Relaxed structures: ZrAl7

In ZrAl7, every Al atom was replaced by Si, Zn or Ga. Each began in the structure of ZrAl7, and the atoms and the lattice relaxed within its symmetry.

ZrAl7 (Fm-3m), relaxed in PBEsol (our DFT code):
{"group": "Fm-3m", "cell": {"a": 8.141}, "sites": [["Al", "4b", 0, 0, 0.5], ["Al", "24d", 0, 0.25, 0.25], ["Zr", "4a", 0, 0, 0]]}

ZrAl7 (Fm-3m), relaxed in LDA (GPAW):
{"group": "Fm-3m", "cell": {"a": 8.078}, "sites": [["Al", "4b", 0, 0, 0.5], ["Al", "24d", 0, 0.25, 0.25], ["Zr", "4a", 0, 0, 0]]}

ZrAl7 (Fm-3m), relaxed in GAM (VASP):
{"group": "Fm-3m", "cell": {"a": 8.044}, "sites": [["Al", "4b", 0, 0, 0.5], ["Al", "24d", 0, 0.25, 0.25], ["Zr", "4a", 0, 0, 0]]}

ZrAl7 (Fm-3m), relaxed in HSE06 (our DFT code):
{"group": "Fm-3m", "cell": {"a": 8.164}, "sites": [["Al", "4b", 0, 0, 0.5], ["Al", "24d", 0, 0.25, 0.25], ["Zr", "4a", 0, 0, 0]]}

ZrAl7 (Fm-3m), relaxed in HSEsol (our DFT code):
{"group": "Fm-3m", "cell": {"a": 8.122}, "sites": [["Al", "4b", 0, 0, 0.5], ["Al", "24d", 0, 0.25, 0.25], ["Zr", "4a", 0, 0, 0]]}

ZrSi7 (Fm-3m), unstable to distortion according to a learned potential, relaxed in r2SCAN (our DFT code):
{"group": "Fm-3m", "cell": {"a": 7.828}, "sites": [["Si", "4b", 0, 0, 0.5], ["Si", "24d", 0, 0.25, 0.25], ["Zr", "4a", 0, 0, 0]]}

ZrSi7 (Fm-3m), unstable to distortion according to a learned potential, relaxed in PBEsol (our DFT code):
{"group": "Fm-3m", "cell": {"a": 7.811}, "sites": [["Si", "4b", 0, 0, 0.5], ["Si", "24d", 0, 0.25, 0.25], ["Zr", "4a", 0, 0, 0]]}

ZrSi7 (Fm-3m), unstable to distortion according to a learned potential, relaxed in GAM (VASP):
{"group": "Fm-3m", "cell": {"a": 7.441}, "sites": [["Si", "4b", 0, 0, 0.5], ["Si", "24d", 0, 0.25, 0.25], ["Zr", "4a", 0, 0, 0]]}

ZrSi7 (Fm-3m), unstable to distortion according to a learned potential, relaxed in HSE06 (our DFT code):
{"group": "Fm-3m", "cell": {"a": 7.834}, "sites": [["Si", "4b", 0, 0, 0.5], ["Si", "24d", 0, 0.25, 0.25], ["Zr", "4a", 0, 0, 0]]}

ZrSi7 (Fm-3m), unstable to distortion according to a learned potential, relaxed in HSEsol (our DFT code):
{"group": "Fm-3m", "cell": {"a": 7.787}, "sites": [["Si", "4b", 0, 0, 0.5], ["Si", "24d", 0, 0.25, 0.25], ["Zr", "4a", 0, 0, 0]]}

ZrZn7 (Fm-3m), relaxed in PBEsol (our DFT code):
{"group": "Fm-3m", "cell": {"a": 7.934}, "sites": [["Zn", "4b", 0, 0, 0.5], ["Zn", "24d", 0, 0.25, 0.25], ["Zr", "4a", 0, 0, 0]]}

ZrZn7 (Fm-3m), relaxed in GAM (VASP):
{"group": "Fm-3m", "cell": {"a": 8.179}, "sites": [["Zn", "4b", 0, 0, 0.5], ["Zn", "24d", 0, 0.25, 0.25], ["Zr", "4a", 0, 0, 0]]}

ZrZn7 (Fm-3m), relaxed in HSE06 (our DFT code):
{"group": "Fm-3m", "cell": {"a": 8.093}, "sites": [["Zn", "4b", 0, 0, 0.5], ["Zn", "24d", 0, 0.25, 0.25], ["Zr", "4a", 0, 0, 0]]}

ZrZn7 (Fm-3m), relaxed in HSEsol (our DFT code):
{"group": "Fm-3m", "cell": {"a": 7.982}, "sites": [["Zn", "4b", 0, 0, 0.5], ["Zn", "24d", 0, 0.25, 0.25], ["Zr", "4a", 0, 0, 0]]}

ZrGa7 (Fm-3m), relaxed in PBEsol (our DFT code):
{"group": "Fm-3m", "cell": {"a": 8.213}, "sites": [["Ga", "4b", 0, 0, 0.5], ["Ga", "24d", 0, 0.25, 0.25], ["Zr", "4a", 0, 0, 0]]}

ZrGa7 (Fm-3m), relaxed in LDA (GPAW):
{"group": "Fm-3m", "cell": {"a": 8.139}, "sites": [["Ga", "4b", 0, 0, 0.5], ["Ga", "24d", 0, 0.25, 0.25], ["Zr", "4a", 0, 0, 0]]}

ZrGa7 (Fm-3m), relaxed in GAM (VASP):
{"group": "Fm-3m", "cell": {"a": 8.245}, "sites": [["Ga", "4b", 0, 0, 0.5], ["Ga", "24d", 0, 0.25, 0.25], ["Zr", "4a", 0, 0, 0]]}

ZrGa7 (Fm-3m), relaxed in HSE06 (our DFT code):
{"group": "Fm-3m", "cell": {"a": 8.299}, "sites": [["Ga", "4b", 0, 0, 0.5], ["Ga", "24d", 0, 0.25, 0.25], ["Zr", "4a", 0, 0, 0]]}

ZrGa7 (Fm-3m), relaxed in HSEsol (our DFT code):
{"group": "Fm-3m", "cell": {"a": 8.202}, "sites": [["Ga", "4b", 0, 0, 0.5], ["Ga", "24d", 0, 0.25, 0.25], ["Zr", "4a", 0, 0, 0]]}

ZrSi7 (Fm-3m), held on the lattice of ZrAl7, relaxed in r2SCAN (our DFT code):
{"group": "Fm-3m", "cell": {"a": 8.137}, "sites": [["Si", "4b", 0, 0, 0.5], ["Si", "24d", 0, 0.25, 0.25], ["Zr", "4a", 0, 0, 0]]}

ZrSi7 (Fm-3m), held on the lattice of ZrAl7, relaxed in PBEsol (our DFT code):
{"group": "Fm-3m", "cell": {"a": 8.141}, "sites": [["Si", "4b", 0, 0, 0.5], ["Si", "24d", 0, 0.25, 0.25], ["Zr", "4a", 0, 0, 0]]}

ZrSi7 (Fm-3m), held on the lattice of ZrAl7, relaxed in GAM (VASP):
{"group": "Fm-3m", "cell": {"a": 8.044}, "sites": [["Si", "4b", 0, 0, 0.5], ["Si", "24d", 0, 0.25, 0.25], ["Zr", "4a", 0, 0, 0]]}

ZrSi7 (Fm-3m), held on the lattice of ZrAl7, relaxed in HSE06 (our DFT code):
{"group": "Fm-3m", "cell": {"a": 8.164}, "sites": [["Si", "4b", 0, 0, 0.5], ["Si", "24d", 0, 0.25, 0.25], ["Zr", "4a", 0, 0, 0]]}

ZrSi7 (Fm-3m), held on the lattice of ZrAl7, relaxed in HSEsol (our DFT code):
{"group": "Fm-3m", "cell": {"a": 8.122}, "sites": [["Si", "4b", 0, 0, 0.5], ["Si", "24d", 0, 0.25, 0.25], ["Zr", "4a", 0, 0, 0]]}
